Relaxed structures: RbIn2TlSe4

Biaxial strain was applied to RbIn2TlSe4 in the (10-10) plane. Positive strain is tensile. The atoms and the rest of the lattice relaxed, so that the only stress is the imposed one.

RbIn2TlSe4 (P-6m2), relaxed in SCAN+rVV10 (VASP):
{"group": "P-6m2", "cell": {"a": 4.049, "c": 15.492}, "sites": [["In", "2i", "2/3", "1/3", 0.2552], ["Rb", "1a", 0, 0, 0], ["Se", "2g", 0, 0, 0.353], ["Se", "2h", "1/3", "2/3", 0.1581], ["Tl", "1d", "1/3", "2/3", 0.5]]}

RbIn2TlSe4 (P-6m2), -2% biaxial strain in the (10-10) plane, relaxed in r2SCAN (our DFT code):
{"group": "Amm2", "cell": {"a": 15.316, "b": 3.987, "c": 7.172}, "sites": [["In", "4c", 0.2553, 0, 0.6668], ["Rb", "2a", 0, 0, 0.0045], ["Se", "4c", 0.1577, 0, 0.3318], ["Se", "4c", 0.3535, 0, 0.001], ["Tl", "2b", 0.5, 0, 0.3296]]}

RbIn2TlSe4 (P-6m2), -2% biaxial strain in the (10-10) plane, relaxed in PBEsol (our DFT code):
{"group": "Amm2", "cell": {"a": 15.041, "b": 3.961, "c": 7.127}, "sites": [["In", "4c", 0.2569, 0, 0.6667], ["Rb", "2a", 0, 0, 0.0056], ["Se", "4c", 0.1581, 0, 0.3329], ["Se", "4c", 0.3572, 0, 0], ["Tl", "2b", 0.5, 0, 0.3285]]}

RbIn2TlSe4 (P-6m2), -2% biaxial strain in the (10-10) plane, relaxed in SCAN+rVV10 (VASP):
{"group": "Amm2", "cell": {"a": 15.198, "b": 3.968, "c": 7.142}, "sites": [["In", "4c", 0.2552, 0, 0.6664], ["Rb", "2a", 0, 0, 0.0061], ["Se", "4c", 0.1572, 0, 0.3329], ["Se", "4c", 0.3543, 0, 0.0002], ["Tl", "2b", 0.5, 0, 0.3282]]}

RbIn2TlSe4 (P-6m2), -1% biaxial strain in the (10-10) plane, relaxed in r2SCAN (our DFT code):
{"group": "Amm2", "cell": {"a": 15.472, "b": 4.028, "c": 7.107}, "sites": [["In", "4c", 0.2552, 0, 0.6667], ["Rb", "2a", 0, 0, 0.0022], ["Se", "4c", 0.1582, 0, 0.3326], ["Se", "4c", 0.3527, 0, 0.0005], ["Tl", "2b", 0.5, 0, 0.3315]]}

RbIn2TlSe4 (P-6m2), -1% biaxial strain in the (10-10) plane, relaxed in PBEsol (our DFT code):
{"group": "Amm2", "cell": {"a": 15.194, "b": 4.001, "c": 7.061}, "sites": [["In", "4c", 0.2568, 0, 0.6666], ["Rb", "2a", 0, 0, 0.0028], ["Se", "4c", 0.1586, 0, 0.3331], ["Se", "4c", 0.3565, 0, 0], ["Tl", "2b", 0.5, 0, 0.331]]}

RbIn2TlSe4 (P-6m2), -1% biaxial strain in the (10-10) plane, relaxed in SCAN+rVV10 (VASP):
{"group": "Amm2", "cell": {"a": 15.353, "b": 4.009, "c": 7.075}, "sites": [["In", "4c", 0.2552, 0, 0.6664], ["Rb", "2a", 0, 0, 0.0039], ["Se", "4c", 0.1577, 0, 0.3331], ["Se", "4c", 0.3537, 0, 0.9999], ["Tl", "2b", 0.5, 0, 0.3308]]}

RbIn2TlSe4 (P-6m2), +1% biaxial strain in the (10-10) plane, relaxed in r2SCAN (our DFT code):
{"group": "Amm2", "cell": {"a": 15.785, "b": 4.109, "c": 6.991}, "sites": [["In", "4c", 0.255, 0, 0.3333], ["Rb", "2a", 0, 0, 0.0022], ["Se", "4c", 0.1591, 0, 0.6659], ["Se", "4c", 0.3513, 0, 0.0005], ["Tl", "2b", 0.5, 0, 0.6651]]}

RbIn2TlSe4 (P-6m2), +1% biaxial strain in the (10-10) plane, relaxed in PBEsol (our DFT code):
{"group": "Amm2", "cell": {"a": 15.501, "b": 4.082, "c": 6.942}, "sites": [["In", "4c", 0.2568, 0, 0.3333], ["Rb", "2a", 0, 0, 0.0027], ["Se", "4c", 0.1596, 0, 0.6664], ["Se", "4c", 0.3551, 0, 0], ["Tl", "2b", 0.5, 0, 0.6646]]}

RbIn2TlSe4 (P-6m2), +1% biaxial strain in the (10-10) plane, relaxed in SCAN+rVV10 (VASP):
{"group": "Amm2", "cell": {"a": 15.663, "b": 4.09, "c": 6.949}, "sites": [["In", "4c", 0.2556, 0, 0.3317], ["Rb", "2a", 0, 0, 0.0056], ["Se", "4c", 0.1589, 0, 0.6664], ["Se", "4c", 0.3526, 0, 0], ["Tl", "2b", 0.5, 0, 0.6648]]}

RbIn2TlSe4 (P-6m2), +2% biaxial strain in the (10-10) plane, relaxed in r2SCAN (our DFT code):
{"group": "Amm2", "cell": {"a": 15.941, "b": 4.15, "c": 6.939}, "sites": [["In", "4c", 0.2549, 0, 0.3333], ["Rb", "2a", 0, 0, 0.0042], ["Se", "4c", 0.1596, 0, 0.665], ["Se", "4c", 0.3506, 0, 0.001], ["Tl", "2b", 0.5, 0, 0.6638]]}

RbIn2TlSe4 (P-6m2), +2% biaxial strain in the (10-10) plane, relaxed in PBEsol (our DFT code):
{"group": "Amm2", "cell": {"a": 15.655, "b": 4.122, "c": 6.888}, "sites": [["In", "4c", 0.2567, 0, 0.6668], ["Rb", "2a", 0, 0, 0.9947], ["Se", "4c", 0.1601, 0, 0.3339], ["Se", "4c", 0.3544, 0, 0], ["Tl", "2b", 0.5, 0, 0.3373]]}

RbIn2TlSe4 (P-6m2), +2% biaxial strain in the (10-10) plane, relaxed in SCAN+rVV10 (VASP):
{"group": "Amm2", "cell": {"a": 15.818, "b": 4.13, "c": 6.893}, "sites": [["In", "4c", 0.2544, 0, 0.3312], ["Rb", "2a", 0, 0, 0.0078], ["Se", "4c", 0.1585, 0, 0.6655], ["Se", "4c", 0.351, 0, 0.0001], ["Tl", "2b", 0.5, 0, 0.6651]]}

RbIn2TlSe4 (P-6m2), +2% biaxial strain in the (10-10) plane, other dimensions held, relaxed in r2SCAN (our DFT code):
{"group": "Amm2", "cell": {"a": 15.941, "b": 4.15, "c": 7.047}, "sites": [["In", "4c", 0.2551, 0, 0.3333], ["Rb", "2a", 0, 0, 0.0018], ["Se", "4c", 0.1602, 0, 0.6653], ["Se", "4c", 0.3503, 0, 0.001], ["Tl", "2b", 0.5, 0, 0.6656]]}

RbIn2TlSe4 (P-6m2), +2% biaxial strain in the (10-10) plane, other dimensions held, relaxed in PBEsol (our DFT code):
{"group": "Amm2", "cell": {"a": 15.655, "b": 4.122, "c": 7.0}, "sites": [["In", "4c", 0.257, 0, 0.6667], ["Rb", "2a", 0, 0, 0.9976], ["Se", "4c", 0.1609, 0, 0.334], ["Se", "4c", 0.3541, 0, 0.9996], ["Tl", "2b", 0.5, 0, 0.335]]}

RbIn2TlSe4 (P-6m2), +2% biaxial strain in the (10-10) plane, other dimensions held, relaxed in SCAN+rVV10 (VASP):
{"group": "Amm2", "cell": {"a": 15.818, "b": 4.13, "c": 7.014}, "sites": [["In", "4c", 0.2554, 0, 0.3332], ["Rb", "2a", 0, 0, 0.0045], ["Se", "4c", 0.1599, 0, 0.666], ["Se", "4c", 0.3513, 0, 0.0003], ["Tl", "2b", 0.5, 0, 0.663]]}
